Relaxed structures: Bi2Se3

One point defect at a time was put into Bi2Se3: Se vacancy (4-fold site); Bi vacancy (site 2 of 2); Cu interstitial. The perfect cell has 30 atoms. Its lattice was held, and the atoms relaxed.

Bi2Se3 (P-1), relaxed in r2SCAN:
{"group": "P-1", "cell": {"a": 4.165, "b": 7.393, "c": 10.38, "alpha": 89.64, "beta": 90.0, "gamma": 90.0}, "sites": [["Bi", "2i", 0.2499, 0.2509, 0.486], ["Bi", "2i", 0.2502, 0.9093, 0.8524], ["Se", "2i", 0.2498, 0.239, 0.9915], ["Se", "2i", 0.2499, 0.9303, 0.3349], ["Se", "2i", 0.25, 0.5868, 0.6636]]}

Bi2Se3 (P-1), relaxed in PBEsol:
{"group": "P-1", "cell": {"a": 4.121, "b": 7.222, "c": 10.214, "alpha": 91.06, "beta": 90.0, "gamma": 90.0}, "sites": [["Bi", "2i", 0.2498, 0.7476, 0.4857], ["Bi", "2i", 0.2504, 0.0943, 0.8528], ["Se", "2i", 0.2497, 0.7538, 0.9868], ["Se", "2i", 0.25, 0.0759, 0.333], ["Se", "2i", 0.25, 0.4218, 0.6691]]}

A neutral Se vacancy (4-fold site) in Bi2Se3 (P-1), 30-atom cell, relaxed in r2SCAN:
29
Lattice="-7.3923 -4.1645 -0.0679 7.3923 -8.329 0.0679 -0.0304 4.1645 10.38" pbc="T T T"
Se -1.686 -9.417 0.118
Se -1.756 -5.168 0.099
Se -1.763 -1.023 0.107
Bi 0.672 -9.374 1.549
Bi 0.672 -5.209 1.544
Bi 0.707 -1.036 1.583
Se -0.529 -7.33 3.477
Se -4.366 -5.149 3.472
Se -0.511 -3.133 3.47
Se -0.515 1.091 3.461
Se 3.04 -5.254 3.555
Bi -5.541 -2.853 4.925
Bi 1.823 -7.561 5.037
Bi 1.853 -3.124 5.039
Bi -1.88 -5.202 5.312
Bi 5.419 -5.217 5.337
Bi -1.884 -1.045 5.383
Se -3.11 -3.111 6.845
Se 0.514 -9.379 6.873
Se 0.477 -5.175 6.929
Se 4.321 -3.117 6.932
Se 0.431 -1.054 6.884
Se -3.104 1.014 6.872
Bi -0.641 -3.124 8.759
Bi -0.671 -7.291 8.854
Bi -0.743 1.043 8.917
Se 1.754 -7.301 10.317
Se 1.728 -3.108 10.264
Se 1.726 1.04 10.317

A neutral Se vacancy (4-fold site) in Bi2Se3 (P-1), 30-atom cell, relaxed in PBEsol:
29
Lattice="-7.2211 -4.1206 -0.1111 7.2211 -8.2412 0.1111 0.0324 4.1206 10.2138" pbc="T T T"
Se -1.678 -9.278 0.148
Se -1.762 -5.155 0.101
Se -1.772 -1.015 0.128
Bi 0.712 -9.276 1.54
Bi 0.682 -5.158 1.529
Bi 0.703 -1.026 1.545
Se -4.18 -5.086 3.339
Se -0.528 -7.244 3.41
Se -0.54 -3.091 3.394
Se -0.518 1.061 3.403
Se 3.036 -5.214 3.455
Bi -5.347 -2.886 4.825
Bi 1.854 -7.407 4.971
Bi 1.835 -3.087 4.978
Bi -1.809 -5.152 5.215
Bi -1.883 -1.027 5.245
Bi 5.358 -5.158 5.317
Se 0.497 -1.006 6.736
Se 0.56 -9.282 6.817
Se 0.583 -5.162 6.798
Se -3.044 -3.088 6.783
Se 4.167 -7.226 6.912
Se 4.193 -3.081 6.899
Bi -0.58 -3.084 8.627
Bi -0.635 -7.209 8.707
Bi -0.682 1.026 8.742
Se 1.819 -7.223 10.115
Se 1.819 -3.076 10.093
Se 1.792 1.024 10.113

A neutral Bi vacancy (site 2 of 2) in Bi2Se3 (P-1), 30-atom cell, relaxed in r2SCAN:
29
Lattice="-7.3923 -4.1645 -0.0679 7.3923 -8.329 0.0679 -0.0304 4.1645 10.38" pbc="T T T"
Se -1.691 -1.093 0.016
Se -1.707 -9.361 0.066
Se -1.711 -5.178 0.066
Bi 0.696 -5.173 1.55
Bi 0.678 -1.075 1.557
Bi 0.753 -9.383 1.677
Se -0.485 -3.17 3.397
Se -0.407 -7.285 3.462
Se 6.922 -7.217 3.451
Se -4.348 -5.208 3.467
Se -4.34 -1.101 3.461
Se 3.072 -5.186 3.583
Bi 1.954 -7.341 5.05
Bi -5.574 -3.169 5.052
Bi 1.722 -3.062 5.104
Bi 5.498 -5.254 5.45
Bi -1.955 -5.131 5.404
Se 0.004 -1.041 6.527
Se 0.549 -9.394 6.917
Se 0.481 -5.179 6.901
Se 4.357 -3.126 6.924
Se -3.225 -3.344 6.993
Se 4.282 -7.02 7.137
Bi -0.679 0.982 8.686
Bi -0.691 -3.112 8.786
Bi -0.641 -7.264 8.882
Se 1.737 -3.087 10.226
Se 1.781 -7.301 10.348
Se 1.784 1.051 10.309

A neutral Bi vacancy (site 2 of 2) in Bi2Se3 (P-1), 30-atom cell, relaxed in PBEsol:
29
Lattice="-7.2211 -4.1206 -0.1111 7.2211 -8.2412 0.1111 0.0324 4.1206 10.2138" pbc="T T T"
Se -1.687 -1.112 0.042
Se -1.73 -9.266 0.089
Se -1.73 -5.131 0.094
Bi 0.707 -5.127 1.533
Bi 0.718 -1.074 1.507
Bi 0.761 -9.287 1.633
Se -4.145 -5.157 3.336
Se -0.487 -3.109 3.345
Se -0.421 -7.196 3.435
Se 6.732 -7.175 3.442
Se -4.16 -1.127 3.351
Se 3.078 -5.111 3.495
Bi -5.415 -3.147 4.921
Bi 1.979 -7.27 5.008
Bi 1.746 -3.03 5.03
Bi -1.839 -5.063 5.292
Bi 5.43 -5.175 5.378
Se -0.086 -1.065 6.36
Se -6.59 -1.049 6.723
Se 0.583 -5.147 6.818
Se -3.146 -3.302 6.929
Se 4.261 -3.073 6.874
Se 4.101 -6.799 7.174
Bi -0.639 0.94 8.533
Bi -0.651 -3.074 8.64
Bi -0.605 -7.193 8.728
Se 1.858 -7.215 10.136
Se 1.809 -3.06 10.055
Se 1.859 1.006 10.084

A neutral Cu interstitial in Bi2Se3 (P-1), 30-atom cell, relaxed in r2SCAN:
31
Lattice="-7.3923 -4.1645 -0.0679 7.3923 -8.329 0.0679 -0.0304 4.1645 10.38" pbc="T T T"
Se -1.696 -5.307 0.082
Se -5.482 -3.21 0.052
Bi 0.722 -9.477 1.632
Bi 0.737 -5.239 1.596
Bi 0.696 -1.101 1.628
Se -4.343 -5.275 3.421
Se -4.344 -1.131 3.438
Se -0.509 -7.346 3.519
Se -0.476 -3.234 3.543
Se -0.489 1.017 3.549
Se 3.106 -5.257 3.551
Bi -5.494 -3.199 5.024
Bi 1.876 -7.352 5.058
Bi 1.928 -3.184 5.118
Bi -1.826 -5.259 5.332
Bi -1.843 -1.11 5.356
Bi 5.555 -5.276 5.452
Se -6.819 -1.157 6.837
Se 0.561 -5.244 6.878
Se -2.998 -3.179 6.934
Se 0.498 -1.106 6.948
Se -3.053 0.956 6.892
Se 4.353 -3.178 7.095
Bi -0.422 -7.357 8.798
Bi -0.692 -3.195 8.806
Bi -0.717 0.981 8.857
Cu 4.107 -3.184 9.579
Se -1.801 -5.4 10.358
Se 5.564 -5.129 10.427
Se 1.85 -3.213 10.382
Se 1.727 1.024 10.372

A neutral Cu interstitial in Bi2Se3 (P-1), 30-atom cell, relaxed in PBEsol:
31
Lattice="-7.2211 -4.1206 -0.1111 7.2211 -8.2412 0.1111 0.0324 4.1206 10.2138" pbc="T T T"
Se -1.777 -9.47 0.015
Se -5.273 -3.163 -0.014
Se 5.436 -9.198 0.129
Se -1.72 -5.242 0.116
Bi 0.704 -9.38 1.62
Bi 0.724 -5.176 1.584
Bi 0.711 -1.086 1.596
Se -4.134 -5.217 3.285
Se -4.157 -1.124 3.31
Se -0.531 -7.271 3.435
Se 3.118 -5.198 3.46
Se -0.482 -3.17 3.47
Se -0.515 0.98 3.469
Bi -5.325 -3.184 4.893
Bi 1.879 -7.277 4.973
Bi 1.934 -3.137 5.033
Bi -1.764 -5.203 5.249
Bi -1.797 -1.098 5.269
Bi 5.445 -5.219 5.397
Se -6.565 -1.152 6.699
Se 0.641 -5.175 6.791
Se -2.977 -3.158 6.846
Se -3.022 0.957 6.808
Se 0.566 -1.097 6.856
Se 4.259 -3.142 7.037
Bi -0.312 -7.28 8.643
Bi -0.662 -3.165 8.667
Bi -0.667 0.967 8.705
Cu 4.11 -3.154 9.498
Se 1.857 -3.178 10.203
Se 1.79 1.003 10.163
